Crystal record: Co2Cr3MnO8 (R-3m)

The starting structure is that of Mn2Cr3FeO8 (R-3m), with Mn replaced by Co, and Fe replaced by Mn.

Method
VASP relaxed the atoms and the lattice in PBE+U, with PBE PAW potentials (O, Cr_pv, Mn_pv, Co), a 520 eV cutoff, Gaussian smearing of 0.05 eV, U = 3.7 eV on Cr d, U = 3.9 eV on Mn d, U = 3.32 eV on Co d and 5×5×5 k-points along the computed cell's own vectors. r2SCAN was run once at that geometry, with no U, from the same starting spins. Its potential for Cr has the 3p shell in the core. The spins are collinear and spin–orbit coupling is left out, so no moment has an orbital part. An atom's moment is the part within a sphere round it, so the atoms' moments needn't add up to the cell's. In a test, such moments on V to Ni lay typically 0.2 to 0.4 μB from measured ordered moments. In a test, a search of spin orders like the one below ended with antiparallel spins for three in four known antiferromagnets, and with parallel ones for seven in eight ferromagnets.

Computing times, on virtual CPUs of a shared server
Method | k-points | Work | Runs | Total CPU time
PBE+U (VASP) | 5×5×5 | 1 cell of 14 atoms, relaxed | 14 | 3 h
r2SCAN (VASP) | 5×5×5 | 1 cell of 14 atoms, fixed geometry | 1 | 15 min
A total includes any relaxation, mostly from another method's geometry, and further runs for band edges, spin states, other properties or references, whose cells and meshes can differ.

A machine-learned potential finds that the relaxed structure, once disturbed, distorts and gains about 8 meV per atom or more. In a metal, r2SCAN tends to overstate moments. The PBE+U formation energy is against the pure elements, each relaxed by the same method but with no U on Cr, Mn or Co. It includes the fitted corrections of Wang et al. (2021) that the Materials Project uses: −0.687 eV for each O, −1.999 eV for each Cr, −1.668 eV for each Mn and −1.638 eV for each Co. In a test on known compounds, such values lay typically 0.05 eV per atom from measured enthalpies, and over 0.18 in one case of ten. It doesn't show whether the crystal is stable against other compounds.

Structure
The crystal is trigonal, R-3m (No. 166, hexagonal axes), with a = 5.998 Å, c = 14.697 Å. These and the sites are of the conventional cell, and the computed one has 14 atoms.

Element | Site | Position | Spin moment in PBE+U (μB) | Spin moment in r2SCAN (μB)
O | 6c | 0, 0, 0.2390 | −0.07 | −0.06
O | 18h | 0.1533, 0.3066, 0.0888 | −0.09 | −0.06
Cr | 9d | 0, 1/2, 1/2 | 2.93 | 2.86
Mn | 3a | 0, 0, 0 | 4.06 | 3.90
Co | 6c | 0, 0, 0.3758 | −2.68 | −2.60

Results
Net spin moment of the 14-atom cell: PBE+U gives 7.00 μB, r2SCAN gives 7.00 μB
Formation energy: PBE+U gives −2.041 eV/atom
Volume: PBE+U gives 10.90 Å³ per atom

In PBE+U the state given has antiparallel spins that don't cancel, and no gap or one of under 0.1 eV. Its spins started with sizes of 4 μB on Cr, 5 μB on Mn and 0.6 μB on Co. The crystal was first relaxed from a start with parallel spins, and two other patterns of signs were then tried at that geometry. The lower lay 37 meV per atom of Co, Cr or Mn below the first state, so it was relaxed in its turn and is the one given. The first had parallel spins, with a net moment of 19.00 μB for this cell. An order that wasn't tried may lie lower. The relaxation kept the symmetry of the atoms and their starting spins. Any distortions of under 0.02 Å were then averaged out.